Relaxed structures: Li6NBr3

In Li6NBr3, every Li atom was replaced by Cu, Ag or In. Each began in the structure of Li6NBr3, and the atoms and the lattice relaxed within its symmetry.

In6NBr3 (Fm-3m), held on the lattice of Li6NBr3, relaxed in PBEsol (Quantum ESPRESSO):
{"group": "Fm-3m", "cell": {"a": 8.879}, "sites": [["Br", "4a", 0, 0, 0], ["Br", "8c", 0.25, 0.25, 0.25], ["In", "24e", 0, 0, 0.2682], ["N", "4b", 0, 0, 0.5]]}
